Trigonal TiMo3S2Se4Te2 from first principles

This crystal was modelled from WMo3S2Se4Te2 (P3m1) by replacing W by Ti.

How was it computed?
The geometry is from rev-vdW-DF2 (VASP, 450 eV cutoff) under symmetry constraints. Single-point runs followed with r2SCAN+D3(BJ) (GPAW).

Computing times, on virtual CPUs of a shared Intel Xeon server
Method | k-points | One run
rev-vdW-DF2 (VASP) | 11×11×1 | not given
r2SCAN+D3(BJ) (GPAW) | 11×11×1 | 9.7 min on 8 CPUs
One run is the wall time to compute the 12-atom cell from scratch, at fixed geometry with those k-points, plus any analysis of its bands, orbitals and charges, which differs between methods.

The formation energy's elemental references include the S8 molecule. The density of states is a broadened average over interpolated bands, and can be 20% or more from the value at the Fermi level itself. The spins were started parallel, and another order may lie lower.

What does the calculation predict?
Method | Formation energy (eV/atom) | Spin moment per atom (μB) | Volume per atom (Å³) | Density of states within 0.4 eV of E_F (states/eV per atom)
rev-vdW-DF2 | −0.689 | 0.03 | 20.97 | 0.33
r2SCAN+D3(BJ) | n/a | 0.10 | n/a | 0.22

It has no band gap in rev-vdW-DF2, and the states at the Fermi level are mainly Ti d and Te p.

Where are the atoms?
The crystal is trigonal (P3m1). Its primitive cell in POSCAR format:
TiMo3S2Se4Te2
1.0
3.3015 0 0
-1.6508 2.8592 0
0 0 26.6565
S Se Mo Te Ti
2 4 3 2 1
Direct
0 0 0.1982
0 0 0.3128
0 0 0.6723
0 0 0.7982
0.3333 0.6667 0.4282
0.3333 0.6667 0.554
0 0 0.4911
0.3333 0.6667 0.2555
0.3333 0.6667 0.7352
0.3333 0.6667 0.0759
0.3333 0.6667 0.9239
0 0 0.9998